Relaxed structures: La3In2

In La3In2, every In atom was replaced by Al or Zn. Each began in the structure of La3In2, and the atoms and the lattice relaxed within its symmetry.

La3In2 (Immm), relaxed in SG4 (VASP):
{"group": "Immm", "cell": {"a": 5.263, "b": 7.374, "c": 7.87}, "sites": [["In", "4h", 0, 0.198, 0.5], ["La", "2a", 0, 0, 0], ["La", "4j", 0, 0.5, 0.1942]]}

La3In2 (Immm), relaxed in HSE06 (our DFT code):
{"group": "Immm", "cell": {"a": 5.31, "b": 7.391, "c": 8.261}, "sites": [["In", "4h", 0, 0.201, 0.5], ["La", "2a", 0, 0, 0], ["La", "4j", 0, 0.5, 0.1911]]}

La3Al2 (Immm), unstable to distortion according to a learned potential, relaxed in PBEsol (our DFT code):
{"group": "Immm", "cell": {"a": 5.133, "b": 7.164, "c": 7.566}, "sites": [["Al", "4h", 0, 0.1849, 0.5], ["La", "2a", 0, 0, 0], ["La", "4j", 0, 0.5, 0.2016]]}

La3Al2 (Immm), unstable to distortion according to a learned potential, relaxed in SG4 (VASP):
{"group": "Immm", "cell": {"a": 5.133, "b": 7.152, "c": 7.576}, "sites": [["Al", "4h", 0, 0.1852, 0.5], ["La", "2a", 0, 0, 0], ["La", "4j", 0, 0.5, 0.2013]]}

La3Al2 (Immm), unstable to distortion according to a learned potential, relaxed in HSE06 (our DFT code):
{"group": "Immm", "cell": {"a": 5.2, "b": 7.178, "c": 7.877}, "sites": [["Al", "4h", 0, 0.1864, 0.5], ["La", "2a", 0, 0, 0], ["La", "4j", 0, 0.5, 0.1985]]}

La3Zn2 (Immm), unstable to distortion according to a learned potential, relaxed in PBEsol (our DFT code):
{"group": "Immm", "cell": {"a": 4.972, "b": 6.821, "c": 7.908}, "sites": [["La", "2a", 0, 0, 0], ["La", "4j", 0, 0.5, 0.1959], ["Zn", "4h", 0, 0.1929, 0.5]]}

La3Zn2 (Immm), unstable to distortion according to a learned potential, relaxed in SG4 (VASP):
{"group": "Immm", "cell": {"a": 4.974, "b": 6.837, "c": 7.897}, "sites": [["La", "2a", 0, 0, 0], ["La", "4j", 0, 0.5, 0.1964], ["Zn", "4h", 0, 0.1927, 0.5]]}

La3Zn2 (Immm), unstable to distortion according to a learned potential, relaxed in HSE06 (our DFT code):
{"group": "Immm", "cell": {"a": 5.038, "b": 7.169, "c": 8.052}, "sites": [["La", "2a", 0, 0, 0], ["La", "4j", 0, 0.5, 0.1956], ["Zn", "4h", 0, 0.1947, 0.5]]}

La3Al2 (Immm), held on the lattice of La3In2, relaxed in r2SCAN (our DFT code):
{"group": "Immm", "cell": {"a": 5.328, "b": 7.44, "c": 8.125}, "sites": [["Al", "4h", 0, 0.1843, 0.5], ["La", "2a", 0, 0, 0], ["La", "4j", 0, 0.5, 0.1985]]}

La3Al2 (Immm), held on the lattice of La3In2, relaxed in PBEsol (our DFT code):
{"group": "Immm", "cell": {"a": 5.257, "b": 7.382, "c": 7.859}, "sites": [["Al", "4h", 0, 0.1849, 0.5], ["La", "2a", 0, 0, 0], ["La", "4j", 0, 0.5, 0.1992]]}

La3Al2 (Immm), held on the lattice of La3In2, relaxed in SG4 (VASP):
{"group": "Immm", "cell": {"a": 5.263, "b": 7.375, "c": 7.869}, "sites": [["Al", "4h", 0, 0.1851, 0.5], ["La", "2a", 0, 0, 0], ["La", "4j", 0, 0.5, 0.1991]]}

La3Al2 (Immm), held on the lattice of La3In2, relaxed in HSE06 (our DFT code):
{"group": "Immm", "cell": {"a": 5.311, "b": 7.391, "c": 8.259}, "sites": [["Al", "4h", 0, 0.1865, 0.5], ["La", "2a", 0, 0, 0], ["La", "4j", 0, 0.5, 0.1964]]}
